Relaxed structures: Cd4S2TeSe

Superlattices of Cd4S2TeSe and Zn4S2TeSe were built with (001) interfaces. Each has n planes of Cd and then n of Zn, and n was varied. Each stands free: its atoms and lattice relaxed, so the two kinds of layer share one in-plane lattice. The two pure crystals are given unstrained, in the same structure.

Cd4S2TeSe (I-42m), relaxed in PBE (CP2K):
{"group": "I-42m", "cell": {"a": 6.202, "c": 12.387}, "sites": [["Cd", "8i", 0.2396, 0.2396, 0.3649], ["S", "4d", 0, 0.5, 0.25], ["Se", "2b", 0, 0, 0.5], ["Te", "2a", 0, 0, 0]]}

Zn2Cd2S2TeSe (Fmm2), 1 + 1 superlattice, relaxed in PBE (CP2K):
{"group": "Fmm2", "cell": {"a": 8.299, "b": 8.476, "c": 12.011}, "sites": [["Cd", "8d", 0.2395, 0, 0.3863], ["S", "8b", 0.25, 0.25, 0.0112], ["Se", "4a", 0, 0, 0.2362], ["Te", "4a", 0, 0, 0.7378], ["Zn", "8c", 0, 0.2388, 0.1155]]}

Zn2Cd2S2TeSe (P-421m), 2 + 2 superlattice, relaxed in PBE (CP2K):
{"group": "P-42_1m", "cell": {"a": 5.933, "c": 12.008}, "sites": [["Cd", "4e", 0.2391, 0.7391, 0.126], ["S", "2a", 0, 0, 0], ["S", "2b", 0, 0, 0.5], ["Se", "2c", 0, 0.5, 0.2744], ["Te", "2c", 0, 0.5, 0.7278], ["Zn", "4e", 0.239, 0.261, 0.3971]]}

Zn4S2TeSe (I-42m), relaxed in PBE (CP2K):
{"group": "I-42m", "cell": {"a": 5.726, "c": 11.412}, "sites": [["S", "4d", 0, 0.5, 0.25], ["Se", "2b", 0, 0, 0.5], ["Te", "2a", 0, 0, 0], ["Zn", "8i", 0.2389, 0.2389, 0.3641]]}
